K3GdO3 (C2/m)

The starting structure is that of Cs3ErO3 (C2/m), with Er replaced by Gd, and Cs replaced by K.

Method
VASP relaxed the atoms and the lattice in PBE+U, with PBE PAW potentials (O, K_sv, Gd), a 520 eV cutoff, Gaussian smearing of 0.05 eV, U = 6 eV on Gd f and 4×4×3 k-points along the computed cell's own vectors. The spins are collinear and spin–orbit coupling is left out, so no moment has an orbital part. An atom's moment is the part within a sphere round it, so the atoms' moments needn't add up to the cell's. In a test, a search of spin orders like the one below ended with antiparallel spins for three in four known antiferromagnets, and with parallel ones for seven in eight ferromagnets.

Computing times, on virtual CPUs of a shared Intel Xeon server
Method | k-points | Work | Runs | Total CPU time
PBE+U (VASP) | 4×4×3 | 1 cell of 14 atoms, relaxed | 5 | 7.5 h
A total includes any relaxation, mostly from another method's geometry, and further runs for band edges, spin states, other properties or references, whose cells and meshes can differ.

A machine-learned potential finds that the relaxed structure, once disturbed, distorts and gains about 6 meV per atom or more. The PBE+U formation energy is against the pure elements, each relaxed by the same method. It includes the fitted corrections of Wang et al. (2021) that the Materials Project uses: −0.687 eV for each O. In a test on known compounds, such values lay typically 0.05 eV per atom from measured enthalpies, and over 0.18 in one case of ten. It doesn't show whether the crystal is stable against other compounds.

Structure
The crystal is monoclinic (C2/m). Its 14-atom cell in JSON:
{"lattice_angstrom": [[3.7514, -6.1207, 0.1701], [3.7514, 6.1207, 0.1701], [-1.1107, 0.0, 6.9787]], "species": ["O", "O", "O", "O", "O", "O", "K", "K", "K", "K", "K", "K", "Gd", "Gd"], "fractional": [[0.4658, 0.1803, 0.2685], [0.1059, 0.1059, 0.8318], [0.8197, 0.5342, 0.7315], [0.1803, 0.4658, 0.2685], [0.8941, 0.8941, 0.1682], [0.5342, 0.8197, 0.7315], [0.7877, 0.2123, 0.5], [0.7416, 0.2584, 0.0], [0.3626, 0.3626, 0.6349], [0.6374, 0.6374, 0.3651], [0.2584, 0.7416, 0.0], [0.2123, 0.7877, 0.5], [0.1866, 0.1866, 0.148], [0.8134, 0.8134, 0.852]]}

Spin moments in μB, in the same order of atoms:
PBE+U: −0.03 −0.04 −0.03 −0.03 −0.04 −0.03 0.00 0.00 0.00 0.00 0.00 0.00 6.85 6.85

Results
Property | Method and value
Net spin moment of the 14-atom cell | PBE+U gives 14.00 μB
Formation energy | PBE+U gives −2.199 eV/atom
Volume | PBE+U gives 23.06 Å³ per atom

In PBE+U the state given has parallel spins, and a gap at the computed k-points. Its spins started with sizes of 7 μB on Gd. The crystal was first relaxed from a start with parallel spins, and two other patterns of signs were then tried at that geometry. The first state is the one given. The nearest other had antiparallel spins that cancel, and lay within 1 meV per atom of Gd of it, above or below. So small a difference leaves the true order open. The relaxation kept the symmetry of the atoms and their starting spins. Any distortions of under 0.02 Å were then averaged out.